Crystal record: Ti4NbCN4 (I4/mmm)

The starting structure is that of TiN (Fm-3m), with 1/5 of the Ti replaced by Nb and 1/5 of the N replaced by C in one ordered arrangement.

Our DFT code relaxed the cell in r2SCAN, with our DFT code's soft PAW datasets, plane waves to 500 eV, Gaussian smearing of 0.1 eV. That geometry also served for the hybrid HSE06 (our DFT code). A copy was also relaxed with PBEsol (our DFT code).

Computing times, on virtual CPUs of a shared AMD EPYC server
Method | k-points | One run
r2SCAN (our DFT code) | 11×11×11 | 74 s on 1 CPU
r2SCAN (VASP) | 11×11×11 | not given
PBEsol (our DFT code) | 11×11×11 | 46 s on 1 CPU
r2SCAN (our DFT code, second run) | 11×11×11 | 1.7 min on 1 CPU
HSE06 (our DFT code) | 10×10×10 | 36 s on 12 CPUs
HISS (our DFT code) | 10×10×10 | 37 s on 12 CPUs
One run is the wall time to compute the 10-atom cell from scratch, at fixed geometry with those k-points, plus any analysis of its bands, orbitals and charges, which differs between methods.

The formation energy's elemental references include diamond-cubic C. HSE06 tends to make a metal's bands too wide and its moments too large, so a GGA is often nearer to measurement. The density of states is a broadened average over interpolated bands, and can be 20% or more from the value at the Fermi level itself. The k-mesh alone can make changes of about 3% in the density of states, so its trend here is hardly resolved.

Property | Method and value
Formation energy (eV/atom) | r2SCAN gives −1.660, PBEsol gives −1.630
Volume per atom (Å³) | r2SCAN gives 9.89, PBEsol gives 9.69
Bulk modulus (GPa) | PBEsol gives 302
Density of states at E_F (states/eV per atom) | r2SCAN gives 0.40, HSE06 gives 0.33, PBEsol gives 0.40
Shear modulus (GPa) | PBEsol gives 203
Debye temperature from elasticity (K) | PBEsol gives 896

It has no band gap in r2SCAN, and the states at the Fermi level are mainly Ti d. It has none in HSE06 or HISS either.

At 0 K, PBEsol finds no imaginary vibration at the zone centre.

The crystal is tetragonal (I4/mmm). Its primitive cell in extended XYZ format, in Å:
10
Lattice="0 -3.0397 0 -3.0397 0 0 1.5199 -1.5199 -10.7039" pbc="T T T"
C -1.52 -1.52 0
N 0 -3.04 -2.206
N -1.52 -1.52 -4.297
N 0 -3.04 -6.407
N -1.52 -1.52 -8.498
Ti 0 -3.04 -8.525
Ti -1.52 -1.52 -2.179
Ti 0 -3.04 -4.306
Ti -1.52 -1.52 -6.398
Nb 0 0 0